Monoclinic Ta10CoIr from first principles

Ta10CoIr was derived from Nb5Ir (Cmmm) by replacing Nb by Ta, then replacing 50% of the Ir by Co in an ordered pattern.

Our DFT code relaxed the cell in r2SCAN, with our DFT code's soft PAW datasets, plane waves to 500 eV, Gaussian smearing of 0.1 eV. A copy was also relaxed with the hybrid HSE06 (our DFT code) and PBEsol (our DFT code).

Computing times, on virtual CPUs of a shared AMD EPYC server
Method | k-points | One run
r2SCAN (our DFT code) | 7×6×6 | 2.7 min on 2 CPUs
PBEsol (our DFT code) | 7×6×6 | 2.9 min on 2 CPUs
SCAN+rVV10 (VASP) | 7×6×6 | not given
r2SCAN+rVV10 (our DFT code) | 7×6×6 | 81 s on 2 CPUs
HSE06 (our DFT code) | 7×6×6 | 94 s on 16 CPUs
PBEsol+DMFT (w2dynamics) | 8×6×6 | not given
One run is the wall time to compute the 12-atom cell from scratch, at fixed geometry with those k-points, plus any analysis of its bands, orbitals and charges, which differs between methods. DMFT's k-points and times are for primitive cells, which can have fewer atoms, and one run covers its bands and all the iterations of its loop.

r2SCAN tends to overstate a metal's moments. HSE06 tends to make a metal's bands too wide and its moments too large, so a GGA is often nearer to measurement. The density of states is a broadened average over interpolated bands, and can be 20% or more from the value at the Fermi level itself. Bulk Ta10CoIr was computed with parallel spins. At its relaxed geometry under PBEsol, one antiparallel start ends within 15 meV per magnetic atom, so the true order is left open. That test may not hold for r2SCAN, which finds much larger moments.

{"space_group": "C2/m (No. 12)", "abc_angstrom": [9.088, 9.073, 5.444], "angles": [90, 114.6, 90], "sites": [["Ta", "4e", 0.25, 0.25, 0], ["Ta", "8j", 0.0817, 0.2521, 0.3267], ["Ta", "4i", 0.3317, 0, 0.3191], ["Ta", "4i", 0.1711, 0, 0.6766], ["Co", "2b", 0, 0.5, 0], ["Ir", "2a", 0, 0, 0]]}

At 0 K, r2SCAN finds no imaginary vibration at the zone centre. Its r2SCAN energy of mixing from Ta5Ir and Ta5Co in the Cmmm structure is +3 meV/atom.

Property | Method and value
Formation energy (eV/atom) | r2SCAN gives −0.150, HSE06 gives −0.198, PBEsol gives −0.138
Spin moment per atom (μB) | r2SCAN gives 0.07, HSE06 gives 0.05, PBEsol gives 0.05
Volume per atom (Å³) | r2SCAN gives 17.01, HSE06 gives 17.09, PBEsol gives 16.64
Density of states within 0.4 eV of E_F (states/eV per atom) | r2SCAN gives 0.69, HSE06 gives 0.57, PBEsol gives 0.75

It has no band gap in r2SCAN, and the states at the Fermi level are mainly Ta d. It has none in HSE06 either. Dynamical mean-field theory (PBEsol+DMFT in w2dynamics; U = 7.3 eV and J = 0.88 eV on Co d) describes the paramagnet at 600 K. Such results depend on U and J. The paramagnet is a Fermi liquid. It has a mass enhancement of 1.2 and no large unscreened d moment.